Computed properties of ReW2MoSe8 (Imm2)

ReW2MoSe8 was derived from TaW2MoSe8 (Imm2; itself made from WSe2 by substitution) by replacing Ta by Re.

VASP relaxed the cell in r2SCAN+D3(BJ), with PBE PAW potentials (Se, Mo_sv, W_sv, Re), a 500 eV cutoff, Gaussian smearing of 0.1 eV. A copy was also relaxed with rev-vdW-DF2 (VASP).

Computing times, on virtual CPUs of a shared Intel Xeon server
Method | k-points | One run
r2SCAN+D3(BJ) (VASP) | 9×9×9 | 6.3 min on 16 CPUs
rev-vdW-DF2 (VASP) | 9×9×9 | 2 min on 16 CPUs
One run is the wall time to compute the 12-atom cell from scratch, at fixed geometry with those k-points, plus any analysis of its bands, orbitals and charges, which differs between methods.

The density of states is a broadened average over interpolated bands, and can be 20% or more from the value at the Fermi level itself.

The crystal is orthorhombic (Imm2). Its primitive cell in fractional coordinates:
a, b, c = 3.283, 5.731, 13.473 Å; α, β, γ = 77.72°, 97°, 90°
Se 0.8138 0.5199 0.6276
Se 0.0602 0.6055 0.1203
Se 0.6861 0.6466 0.3723
Se 0.9398 0.7258 0.8797
Se 0.3139 0.0189 0.6277
Se 0.5666 0.1013 0.1331
Se 0.1862 0.1475 0.3724
Se 0.4334 0.2344 0.8669
Mo 0 0.3088 0
Re 0.5 0.859 0
W 0.2501 0.416 0.5002
W 0.7499 0.9161 0.4998

Formation energy (eV/atom): r2SCAN+D3(BJ) gives −0.534, rev-vdW-DF2 gives −0.474
Volume per atom (Å³): r2SCAN+D3(BJ) gives 20.48, rev-vdW-DF2 gives 20.51
Density of states within 0.4 eV of E_F (states/eV per atom): r2SCAN+D3(BJ) gives 0.22, rev-vdW-DF2 gives 0.23

It has no band gap in r2SCAN+D3(BJ), and the states at the Fermi level are mainly Re d and Mo d.